Relaxed structures: ZnO

Films of ZnO were cut with (10-10) or (11-20) faces. Each has the bulk's composition, and bare surfaces. The in-plane lattice was held at the bulk's, and all atoms relaxed.

The (11-20) surface of ZnO (P63mc), 9.9 Å film, relaxed in PBE (GPAW):
24
Lattice="5.2941 0 0 0 5.6821 0 0 0 21.2175" pbc="T T F"
O 3.333 0.984 6.498
O 0.686 4.698 6.498
Zn 5.179 0.716 6.756
Zn 2.532 4.966 6.756
O 0.677 1.871 8.147
Zn 2.68 1.932 8.09
Zn 0.033 3.75 8.09
O 3.324 3.811 8.147
Zn 0.033 0.932 9.817
O 3.318 0.966 9.771
O 0.671 4.716 9.771
Zn 2.68 4.75 9.817
O 0.671 1.875 11.447
Zn 2.68 1.909 11.4
Zn 0.033 3.773 11.4
O 3.318 3.807 11.447
Zn 0.033 0.909 13.127
O 3.324 0.97 13.07
O 0.677 4.712 13.07
Zn 2.68 4.773 13.127
Zn 2.532 2.125 14.462
Zn 5.179 3.557 14.462
O 0.686 1.857 14.72
O 3.333 3.825 14.72
